Crystal record: In2SSeTe (P21/m)

This crystal was built from Sb2SSeTe (P21/m; itself made from Sb2Te3 by substitution) by replacing Sb by In.

Structure relaxed by r2SCAN+D3(BJ) in our DFT code. Also run on that structure: the hybrid HSE06+D3(BJ) (VASP). Relaxed separately: rVV10 (our DFT code).

Computing times, on virtual CPUs of a shared AMD EPYC server
Method | k-points | One run
r2SCAN+D3(BJ) (our DFT code) | 4×7×3 | 82 s on 1 CPU
rVV10 (our DFT code) | 4×7×3 | 64 s on 1 CPU
SCAN (VASP) | 4×7×3 | not given
HSE06+D3(BJ) (VASP) | 3×4×2 | not given
One run is the wall time to compute the 10-atom cell from scratch, at fixed geometry with those k-points, plus any analysis of its bands, orbitals and charges, which differs between methods. Semilocal runs correct the energies, forces and stresses of HSE06+D3(BJ) (VASP) for a coarse k-mesh, and a single run's time leaves them out.

Spin-orbit coupling is left out of the properties listed below, though the crystal holds Te. The formation energy's elemental references include the S8 molecule. The HSE06+D3(BJ) k-mesh is coarse, which can put its gap about 0.05 eV off. The density of states is a broadened average over interpolated bands, and can be 20% or more from the value at the Fermi level itself.

data_In2SSeTe
_symmetry_space_group_name_H-M 'P21/m'
_symmetry_Int_Tables_number 11
_cell_length_a 6.961
_cell_length_b 4.042
_cell_length_c 9.927
_cell_angle_alpha 90
_cell_angle_beta 105.23
_cell_angle_gamma 90
loop_
_atom_site_label
_atom_site_fract_x
_atom_site_fract_y
_atom_site_fract_z
S1 0.0264 0.25 0.3368
Se1 0.2311 0.25 0.9879
In1 0.6708 0.25 0.1828
In2 0.1246 0.75 0.2146
Te1 0.4661 0.25 0.6624

Property | Method and value
Band gap (eV) | r2SCAN+D3(BJ) gives 0.25, HSE06+D3(BJ) gives 0.55, rVV10 gives 0.00
Formation energy (eV/atom) | r2SCAN+D3(BJ) gives −0.599, rVV10 gives −0.428
Volume per atom (Å³) | r2SCAN+D3(BJ) gives 26.95, rVV10 gives 27.67
Density of states at E_F (states/eV per atom) | rVV10 gives 0.15
Highest phonon at Γ (cm⁻¹) | r2SCAN+D3(BJ) gives 276, rVV10 gives 250

The r2SCAN+D3(BJ) gap is so narrow that the bands may be crossed or inverted. VdW-DF2 in the program VASP disagrees on the volume per atom, giving 31.78 Å³.

At 0 K, r2SCAN+D3(BJ) finds it unstable, with imaginary vibration at the zone centre (down to 36i cm⁻¹).